Relaxed structures: MnAlGe

Films of MnAlGe with (001) faces were cut to different thicknesses. Each has the bulk's composition, and bare surfaces. The in-plane lattice was held at the bulk's, and all atoms relaxed.

The (001) surface of MnAlGe (P4/nmm), 5.8 Å film, spin-polarized, relaxed in PBEsol (GPAW):
6
Lattice="3.8602 0 0 0 3.8602 0 0 0 16.4226" pbc="T T F"
Ge 1.93 0 6.378
Al 0 1.93 6.51
Mn 0 0 8.211
Mn 1.93 1.93 8.211
Al 1.93 0 9.913
Ge 0 1.93 10.044

The (001) surface of MnAlGe (P4/nmm), 11.7 Å film, spin-polarized, relaxed in PBEsol (GPAW):
12
Lattice="3.8602 0 0 0 3.8602 0 0 0 22.2482" pbc="T T F"
Ge 1.93 0 6.388
Al 0 1.93 6.445
Mn 0 0 8.19
Mn 1.93 1.93 8.19
Ge 0 1.93 9.812
Al 1.93 0 9.905
Al 0 1.93 12.343
Ge 1.93 0 12.436
Mn 0 0 14.058
Mn 1.93 1.93 14.058
Al 1.93 0 15.803
Ge 0 1.93 15.86

The (001) surface of MnAlGe (P4/nmm), 17.5 Å film, spin-polarized, relaxed in PBEsol (GPAW):
18
Lattice="3.8602 0 0 0 3.8602 0 0 0 28.0738" pbc="T T F"
Ge 1.93 0 6.368
Al 0 1.93 6.435
Mn 0 0 8.18
Mn 1.93 1.93 8.18
Ge 0 1.93 9.801
Al 1.93 0 9.896
Al 0 1.93 12.322
Ge 1.93 0 12.43
Mn 0 0 14.037
Mn 1.93 1.93 14.037
Ge 0 1.93 15.644
Al 1.93 0 15.752
Al 0 1.93 18.178
Ge 1.93 0 18.273
Mn 0 0 19.893
Mn 1.93 1.93 19.893
Al 1.93 0 21.639
Ge 0 1.93 21.706
